Relaxed structures: GeZr4O10

Hydrostatic pressure was applied to GeZr4O10. The atoms and the lattice relaxed at each pressure.

GeZr4O10 (I4/mmm), unstable to distortion according to a learned potential, relaxed in r2SCAN+rVV10 (VASP):
{"group": "I4/mmm", "cell": {"a": 3.555, "c": 25.177}, "sites": [["Ge", "2b", 0, 0, 0.5], ["O", "4d", 0, 0.5, 0.25], ["O", "8g", 0, 0.5, 0.047], ["O", "8g", 0, 0.5, 0.1487], ["Zr", "4e", 0, 0, 0.098], ["Zr", "4e", 0, 0, 0.3007]]}

GeZr4O10 (I4/mmm), at 4 GPa, relaxed in PBEsol (VASP):
{"group": "I4/mmm", "cell": {"a": 3.532, "c": 25.003}, "sites": [["Ge", "2b", 0, 0, 0.5], ["O", "4d", 0, 0.5, 0.25], ["O", "8g", 0, 0.5, 0.0473], ["O", "8g", 0, 0.5, 0.1488], ["Zr", "4e", 0, 0, 0.0983], ["Zr", "4e", 0, 0, 0.3006]]}

GeZr4O10 (I4/mmm), at 4 GPa, relaxed in r2SCAN+rVV10 (VASP):
{"group": "I4/mmm", "cell": {"a": 3.536, "c": 25.055}, "sites": [["Ge", "2b", 0, 0, 0.5], ["O", "4d", 0, 0.5, 0.25], ["O", "8g", 0, 0.5, 0.0469], ["O", "8g", 0, 0.5, 0.1486], ["Zr", "4e", 0, 0, 0.098], ["Zr", "4e", 0, 0, 0.3007]]}

GeZr4O10 (I4/mmm), at 8 GPa, relaxed in PBEsol (VASP):
{"group": "I4/mmm", "cell": {"a": 3.514, "c": 24.884}, "sites": [["Ge", "2b", 0, 0, 0.5], ["O", "4d", 0, 0.5, 0.25], ["O", "8g", 0, 0.5, 0.0472], ["O", "8g", 0, 0.5, 0.1488], ["Zr", "4e", 0, 0, 0.0982], ["Zr", "4e", 0, 0, 0.3006]]}

GeZr4O10 (I4/mmm), at 8 GPa, relaxed in r2SCAN+rVV10 (VASP):
{"group": "I4/mmm", "cell": {"a": 3.519, "c": 24.94}, "sites": [["Ge", "2b", 0, 0, 0.5], ["O", "4d", 0, 0.5, 0.25], ["O", "8g", 0, 0.5, 0.0468], ["O", "8g", 0, 0.5, 0.1486], ["Zr", "4e", 0, 0, 0.0979], ["Zr", "4e", 0, 0, 0.3007]]}

GeZr4O10 (I4/mmm), at 12 GPa, relaxed in PBEsol (VASP):
{"group": "I4/mmm", "cell": {"a": 3.497, "c": 24.773}, "sites": [["Ge", "2b", 0, 0, 0.5], ["O", "4d", 0, 0.5, 0.25], ["O", "8g", 0, 0.5, 0.0471], ["O", "8g", 0, 0.5, 0.1487], ["Zr", "4e", 0, 0, 0.0982], ["Zr", "4e", 0, 0, 0.3007]]}

GeZr4O10 (I4/mmm), at 12 GPa, relaxed in r2SCAN+rVV10 (VASP):
{"group": "I4/mmm", "cell": {"a": 3.503, "c": 24.832}, "sites": [["Ge", "2b", 0, 0, 0.5], ["O", "4d", 0, 0.5, 0.25], ["O", "8g", 0, 0.5, 0.0467], ["O", "8g", 0, 0.5, 0.1485], ["Zr", "4e", 0, 0, 0.0979], ["Zr", "4e", 0, 0, 0.3007]]}

GeZr4O10 (I4/mmm), at 16 GPa, relaxed in PBEsol (VASP):
{"group": "I4/mmm", "cell": {"a": 3.481, "c": 24.668}, "sites": [["Ge", "2b", 0, 0, 0.5], ["O", "4d", 0, 0.5, 0.25], ["O", "8g", 0, 0.5, 0.0469], ["O", "8g", 0, 0.5, 0.1487], ["Zr", "4e", 0, 0, 0.0981], ["Zr", "4e", 0, 0, 0.3007]]}

GeZr4O10 (I4/mmm), at 16 GPa, relaxed in r2SCAN+rVV10 (VASP):
{"group": "I4/mmm", "cell": {"a": 3.487, "c": 24.731}, "sites": [["Ge", "2b", 0, 0, 0.5], ["O", "4d", 0, 0.5, 0.25], ["O", "8g", 0, 0.5, 0.0466], ["O", "8g", 0, 0.5, 0.1485], ["Zr", "4e", 0, 0, 0.0978], ["Zr", "4e", 0, 0, 0.3008]]}
